Crystal record: CrW2Ni9 (P-3m1)

CrW2Ni9 was modelled from CrNi3 (Pm-3m) by replacing 66.7% of the Cr by W in an ordered pattern.

Method
r2SCAN: meta-GGA DFT (our DFT code), gave the structure
PBEsol: plane-wave DFT (our DFT code), relaxed for itself
MACE-MPA-0: machine-learned potential, relaxed for itself

Computing times, on virtual CPUs of a shared AMD EPYC server
Method | k-points | One run
r2SCAN (our DFT code) | 7×7×5 | 2.3 min on 1 CPU
PBEsol (our DFT code) | 7×7×5 | 92 s on 1 CPU
OFR2 (VASP) | 7×7×5 | not given
r2SCAN (our DFT code, second run) | 7×7×5 | 90 s on 1 CPU
MACE-MPA-0 | n/a | under 1 s on 1 CPU
PBEsol+DMFT (w2dynamics) | 10×10×6 | not given
One run is the wall time to compute the 12-atom cell from scratch, at fixed geometry with those k-points, plus any analysis of its bands, orbitals and charges, which differs between methods. DMFT's k-points and times are for primitive cells, which can have fewer atoms, and one run covers its bands and all the iterations of its loop.

r2SCAN tends to overstate a metal's moments. The density of states is a broadened average over interpolated bands, and can be 20% or more from the value at the Fermi level itself. Bulk CrW2Ni9 was computed with parallel spins. At its relaxed geometry under PBEsol, the lower of two antiparallel starts ends about 30 meV per magnetic atom higher, and no other order was tried.

Structure
data_CrW2Ni9
_symmetry_space_group_name_H-M 'P-3m1'
_symmetry_Int_Tables_number 164
_cell_length_a 5.082
_cell_length_b 5.082
_cell_length_c 6.196
_cell_angle_alpha 90
_cell_angle_beta 90
_cell_angle_gamma 120
loop_
_atom_site_label
_atom_site_fract_x
_atom_site_fract_y
_atom_site_fract_z
W1 0.3333 0.6667 0.1668
Cr1 0 0 0.5
Ni1 0.3372 0.1686 0.1637
Ni2 0 0.5 0.5

Properties
Property | r2SCAN | PBEsol | MACE-MPA-0
Formation energy (eV/atom) | 0.057 | 0.025 | 0.034
Spin moment per atom (μB) | 0.50 | 0.45 | n/a
Volume per atom (Å³) | 11.55 | 11.40 | 11.83
Bulk modulus (GPa) | n/a | 244 | 198
Density of states within 0.4 eV of E_F (states/eV per atom) | 0.96 | 1.16 | n/a
Shear modulus (GPa) | n/a | 95 | 75

It has no band gap in r2SCAN, and the states at the Fermi level are mainly Ni d and W d. Dynamical mean-field theory (PBEsol+DMFT in w2dynamics; U = 4.5 eV and J = 0.7 eV on Cr d; U = 8.5 eV and J = 0.93 eV on Ni d) describes the paramagnet at 600 K. Such results depend on U and J. The paramagnet is a metal whose carriers scatter off the localised d electrons of Cr, so no mass enhancement is given. It has unscreened d moments of up to 4.0 μB.

Stability
At 0 K, r2SCAN finds no imaginary vibration at the zone centre. In r2SCAN it is unstable against its elements.